Computed properties of NaCuPS4 (I-4)

This crystal was built from AgCuPS4 (I-4) by replacing Ag by Na.

How was it computed?
Structure relaxed by PBEsol in the program GPAW. Also run on that structure: r2SCAN (VASP) and mBEEF (VASP). Relaxed separately: the machine-learned potential PET-OMat-S.

Computing times, on virtual CPUs of a shared AMD EPYC server
Method | k-points | One run
PBEsol (GPAW) | 9×9×9 | 5.4 min on 8 CPUs
r2SCAN (VASP) | 9×9×9 | not given
mBEEF (VASP) | 9×9×9 | not given
PET-OMat-S | n/a | under 1 s on 1 CPU
PBEsol+DMFT (w2dynamics) | 8×8×8 | not given
One run is the wall time to compute the 7-atom cell from scratch, at fixed geometry with those k-points, plus any analysis of its bands, orbitals and charges, which differs between methods. DMFT's k-points and times are for primitive cells, which can have fewer atoms, and one run covers its bands and all the iterations of its loop.

The cell's proportions changed by 25% as it relaxed. The formation energy's elemental references include orthorhombic P and the S8 molecule. mBEEF is a meta-GGA that was fitted to molecules, solids and adsorption together. mBEEF typically makes a semiconductor's gap 0.5 eV too narrow. The density of states is a broadened average over interpolated bands, and can be 20% or more from the value at the Fermi level itself. The spins were started parallel, and another order may lie lower. A review of the runs doubts the spin moment per atom and band gap from PBEsol (GPAW), as the smearing may have much effect on the result.

Where are the atoms?
data_NaCuPS4
_symmetry_space_group_name_H-M 'I-4'
_symmetry_Int_Tables_number 82
_cell_length_a 6.428
_cell_length_b 6.428
_cell_length_c 7.602
_cell_angle_alpha 90
_cell_angle_beta 90
_cell_angle_gamma 90
loop_
_atom_site_label
_atom_site_fract_x
_atom_site_fract_y
_atom_site_fract_z
P1 0.5 0 0.25
S1 0.3334 0.2269 0.1198
Cu1 0 0 0.5
Na1 0 0 0

What does the calculation predict?
Property | Method and value
Band gap (eV) | PBEsol gives 0.00, r2SCAN gives 0.29, mBEEF gives 0.47
Formation energy (eV/atom) | PBEsol gives −0.438, PET-OMat-S gives −0.433
Spin moment per atom (μB) | PBEsol gives 0.11, r2SCAN gives 0.14, mBEEF gives 0.14
Volume per atom (Å³) | PBEsol gives 22.44, PET-OMat-S gives 23.39
Density of states at E_F (states/eV per atom) | PBEsol gives 0.53

It has no band gap in PBEsol, and the states at the Fermi level are mainly S p and Cu d. Dynamical mean-field theory (PBEsol+DMFT in w2dynamics; U = 9.4 eV and J = 0.98 eV on Cu d; a static U of 2 eV on P p and 3 eV on S p) describes the paramagnet at 600 K. Such results depend on U and J, and some true Mott insulators stay metals. The paramagnet is a bad metal, in which d electrons of Cu scatter too strongly to form quasiparticles, so it has no mass enhancement. It has no large unscreened d moment.

What is known of its stability?
At 0 K, PET-OMat-S finds almost no stiffness against one strain.